Relaxed structures: SrS2O6

Sheets with different numbers of (0001) layers were taken from layered SrS2O6, stacked as in the bulk. Indices refer to the conventional cell of the ordered crystal (R3). Each sheet stands free in vacuum, and its atoms and in-plane lattice relaxed.

SrS2O6 (R3), relaxed in rVV10 (our DFT code):
{"group": "R3", "cell": {"a": 5.92, "c": 16.683}, "sites": [["O", "9b", 0.1311, 0.3974, 0.0876], ["O", "9b", 0.14, 0.7456, 0.9125], ["S", "3a", 0, 0, 0.2674], ["S", "3a", 0, 0, 0.3997], ["Sr", "3a", 0, 0, 0.0005]]}

SrS2O6 (R3), relaxed in r2SCAN+D3(BJ) (our DFT code):
{"group": "R3", "cell": {"a": 5.9, "c": 16.63}, "sites": [["O", "9b", 0.064, 0.5877, 0.4192], ["O", "9b", 0.0669, 0.4676, 0.2473], ["S", "3a", 0, 0, 0.6017], ["S", "3a", 0, 0, 0.7313], ["Sr", "3a", 0, 0, 0.9994]]}

A sheet of SrS2O6 (R3), 1 layer, relaxed in HSE06+D3 (VASP):
9
Lattice="5.9401 0 0 -2.9701 5.1443 0 0 0 15.9222" pbc="T T F"
O 0.277 2.057 6.539
O -1.327 3.876 6.539
O 1.05 4.356 6.539
S 0 3.43 6.889
Sr 0 0 7.962
S 0 3.43 9.036
O -0.277 2.057 9.385
O 1.327 3.876 9.385
O -1.05 4.356 9.385

A sheet of SrS2O6 (R3), 1 layer, relaxed in rVV10 (our DFT code):
9
Lattice="5.9744 0 0 -2.9872 5.1739 0 0 0 15.9222" pbc="T T F"
O 0.262 2.038 6.492
O -1.353 3.928 6.492
O 1.091 4.382 6.492
S 0 3.449 6.852
Sr 0 0 7.962
S 0 3.449 9.073
O -0.263 2.038 9.433
O 1.353 3.927 9.433
O -1.091 4.382 9.433

A sheet of SrS2O6 (R3), 1 layer, relaxed in r2SCAN+D3(BJ) (our DFT code):
9
Lattice="5.9408 0 0 -2.9704 5.1449 0 0 0 15.9222" pbc="T T F"
O 0.286 2.044 6.525
O -1.343 3.875 6.525
O 1.057 4.37 6.525
S 0 3.43 6.88
Sr 0 0 7.962
S 0 3.43 9.045
O -0.286 2.044 9.4
O 1.343 3.875 9.4
O -1.057 4.37 9.4

A sheet of SrS2O6 (R3), 2 layers, relaxed in HSE06+D3 (VASP):
18
Lattice="5.9266 0 0 -2.9633 5.1326 0 0 0 21.4833" pbc="T T F"
O 0.294 2.052 6.451
O -1.333 3.852 6.451
O 1.039 4.361 6.451
S 0 3.422 6.8
Sr 0 0 7.874
S 0 3.422 8.943
O -0.324 2.059 9.291
O 1.342 3.822 9.291
O -1.018 4.384 9.291
O 4.592 0.424 12.194
O 1.035 0.943 12.194
O 3.263 3.765 12.194
S 0 0 12.545
Sr 2.963 1.711 13.607
S 0 0 14.688
O 1.331 0.436 15.037
O 4.883 0.935 15.037
O 2.676 3.762 15.037

A sheet of SrS2O6 (R3), 2 layers, relaxed in rVV10 (our DFT code):
18
Lattice="5.9482 0 0 -2.9741 5.1513 0 0 0 21.4833" pbc="T T F"
O 0.294 2.029 6.482
O -1.364 3.882 6.482
O 1.07 4.392 6.482
S 0 3.434 6.84
Sr 0 0 7.958
S 0 3.434 9.052
O -0.368 2.045 9.41
O 1.387 3.81 9.41
O -1.019 4.447 9.41
O 4.578 0.429 12.072
O 1.057 0.972 12.072
O 3.287 3.75 12.072
S 0 0 12.433
Sr 2.974 1.717 13.53
S 0 0 14.649
O 1.364 0.448 15.007
O 4.878 0.957 15.007
O 2.68 3.746 15.007

A sheet of SrS2O6 (R3), 2 layers, relaxed in r2SCAN+D3(BJ) (our DFT code):
18
Lattice="5.9203 0 0 -2.9601 5.1271 0 0 0 21.4833" pbc="T T F"
O 0.305 2.036 6.517
O -1.349 3.845 6.517
O 1.044 4.373 6.517
S 0 3.418 6.87
Sr 0 0 7.96
S 0 3.418 9.029
O -0.367 2.051 9.381
O 1.367 3.784 9.381
O -1.001 4.419 9.381
O 4.567 0.412 12.101
O 1.033 0.966 12.101
O 3.28 3.749 12.101
S 0 0 12.456
Sr 2.96 1.709 13.527
S 0 0 14.618
O 1.349 0.427 14.971
O 4.876 0.955 14.971
O 2.655 3.746 14.971

A sheet of SrS2O6 (R3), 3 layers, relaxed in HSE06+D3 (VASP):
27
Lattice="5.9224 0 0 -2.9612 5.1289 0 0 0 27.0444" pbc="T T F"
O 0.296 2.05 6.341
O -1.334 3.847 6.341
O 1.037 4.36 6.341
S 0 3.419 6.69
Sr 0 0 7.764
S 0 3.419 8.833
O -0.326 2.057 9.181
O 1.343 3.818 9.181
O -1.017 4.383 9.181
O 4.587 0.42 12.104
O 1.031 0.947 12.104
O 3.266 3.762 12.104
S 0 0 12.454
Sr 2.961 1.71 13.518
S 0 0 14.595
O 1.342 0.401 14.942
O 4.904 0.962 14.942
O 2.637 3.766 14.942
O 3.265 0.343 17.865
O 1.626 2.13 17.865
O 3.993 2.656 17.865
S 2.961 1.71 18.216
Sr 0 3.419 19.279
S 2.961 1.71 20.36
O 2.668 0.34 20.708
O 4.294 2.141 20.708
O 1.922 2.648 20.708

A sheet of SrS2O6 (R3), 3 layers, relaxed in rVV10 (our DFT code):
27
Lattice="5.9375 0 0 -2.9687 5.142 0 0 0 27.0444" pbc="T T F"
O 0.306 2.025 6.479
O -1.368 3.865 6.479
O 1.062 4.394 6.479
S 0 3.428 6.837
Sr 0 0 7.956
S 0 3.428 9.05
O -0.38 2.042 9.407
O 1.39 3.792 9.407
O -1.01 4.45 9.407
O 4.564 0.421 12.061
O 1.051 0.979 12.061
O 3.291 3.742 12.061
S 0 0 12.42
Sr 2.969 1.714 13.526
S 0 0 14.629
O 1.39 0.364 14.984
O 4.927 1.022 14.984
O 2.589 3.756 14.984
O 3.296 0.316 17.636
O 1.595 2.129 17.636
O 4.015 2.696 17.636
S 2.969 1.714 17.997
Sr 0 3.428 19.094
S 2.969 1.714 20.213
O 2.66 0.312 20.571
O 4.338 2.148 20.571
O 1.909 2.683 20.571

A sheet of SrS2O6 (R3), 3 layers, relaxed in r2SCAN+D3(BJ) (our DFT code):
27
Lattice="5.9131 0 0 -2.9565 5.1209 0 0 0 27.0444" pbc="T T F"
O 0.311 2.034 6.516
O -1.351 3.835 6.516
O 1.04 4.373 6.516
S 0 3.414 6.869
Sr 0 0 7.96
S 0 3.414 9.028
O -0.375 2.049 9.38
O 1.37 3.772 9.38
O -0.995 4.421 9.38
O 4.558 0.409 12.09
O 1.031 0.969 12.09
O 3.28 3.743 12.09
S 0 0 12.444
Sr 2.957 1.707 13.523
S 0 0 14.6
O 1.369 0.362 14.951
O 4.915 1.004 14.951
O 2.586 3.755 14.951
O 3.284 0.331 17.666
O 1.601 2.112 17.666
O 3.985 2.678 17.666
S 2.957 1.707 18.021
Sr 0 3.414 19.092
S 2.957 1.707 20.183
O 2.645 0.327 20.536
O 4.308 2.127 20.536
O 1.918 2.667 20.536

A sheet of SrS2O6 (R3), 4 layers, relaxed in HSE06+D3 (VASP):
36
Lattice="5.9188 0 0 -2.9594 5.1258 0 0 0 32.6055" pbc="T T F"
O 0.301 2.049 6.277
O -1.335 3.841 6.277
O 1.034 4.361 6.277
S 0 3.417 6.626
Sr 0 0 7.7
S 0 3.417 8.768
O -0.331 2.056 9.116
O 1.344 3.811 9.116
O -1.013 4.385 9.116
O 4.581 0.415 12.03
O 1.028 0.951 12.03
O 3.269 3.76 12.03
S 0 0 12.381
Sr 2.959 1.709 13.444
S 0 0 14.52
O 1.345 0.392 14.866
O 4.907 0.969 14.866
O 2.626 3.765 14.866
O 3.268 0.343 17.744
O 1.622 2.125 17.744
O 3.988 2.658 17.744
S 2.959 1.709 18.095
Sr 0 3.417 19.157
S 2.959 1.709 20.234
O 2.631 0.346 20.581
O 4.303 2.105 20.581
O 1.944 2.674 20.581
O 0.309 2.052 23.489
O -1.337 3.832 23.489
O 1.028 4.368 23.489
S 0 3.417 23.839
Sr 0 0 24.901
S 0 3.417 25.982
O -0.298 2.049 26.33
O 1.334 3.844 26.33
O -1.036 4.359 26.33

A sheet of SrS2O6 (R3), 4 layers, relaxed in rVV10 (our DFT code):
36
Lattice="5.9314 0 0 -2.9657 5.1368 0 0 0 32.6055" pbc="T T F"
O 0.315 2.023 6.471
O -1.371 3.852 6.471
O 1.056 4.398 6.471
S 0 3.425 6.829
Sr 0 0 7.947
S 0 3.425 9.041
O -0.389 2.041 9.398
O 1.393 3.779 9.398
O -1.003 4.453 9.398
O 4.556 0.412 12.056
O 1.045 0.985 12.056
O 3.297 3.739 12.056
S 0 0 12.415
Sr 2.966 1.712 13.522
S 0 0 14.624
O 1.392 0.357 14.979
O 4.926 1.028 14.979
O 2.578 3.753 14.979
O 3.296 0.314 17.629
O 1.59 2.125 17.629
O 4.011 2.697 17.629
S 2.966 1.712 17.988
Sr 0 3.425 19.095
S 2.966 1.712 20.197
O 2.578 0.328 20.552
O 4.358 2.069 20.552
O 1.961 2.74 20.552
O 0.335 2.028 23.205
O -1.376 3.833 23.205
O 1.042 4.412 23.205
S 0 3.425 23.565
Sr 0 0 24.662
S 0 3.425 25.78
O -0.32 2.025 26.138
O 1.372 3.847 26.138
O -1.052 4.402 26.138

A sheet of SrS2O6 (R3), 4 layers, relaxed in r2SCAN+D3(BJ) (our DFT code):
36
Lattice="5.9091 0 0 -2.9545 5.1174 0 0 0 32.6055" pbc="T T F"
O 0.315 2.032 6.512
O -1.352 3.829 6.512
O 1.037 4.374 6.512
S 0 3.412 6.865
Sr 0 0 7.956
S 0 3.412 9.024
O -0.379 2.048 9.376
O 1.371 3.765 9.376
O -0.992 4.422 9.376
O 4.553 0.404 12.086
O 1.028 0.972 12.086
O 3.282 3.741 12.086
S 0 0 12.44
Sr 2.955 1.706 13.519
S 0 0 14.597
O 1.37 0.358 14.947
O 4.914 1.007 14.947
O 2.58 3.752 14.947
O 3.282 0.329 17.657
O 1.599 2.111 17.657
O 3.983 2.677 17.657
S 2.955 1.706 18.011
Sr 0 3.412 19.091
S 2.955 1.706 20.167
O 2.579 0.341 20.518
O 4.325 2.063 20.518
O 1.96 2.714 20.518
O 0.332 2.037 23.232
O -1.357 3.811 23.232
O 1.025 4.387 23.232
S 0 3.412 23.587
Sr 0 0 24.657
S 0 3.412 25.749
O -0.317 2.033 26.101
O 1.352 3.827 26.101
O -1.036 4.375 26.101
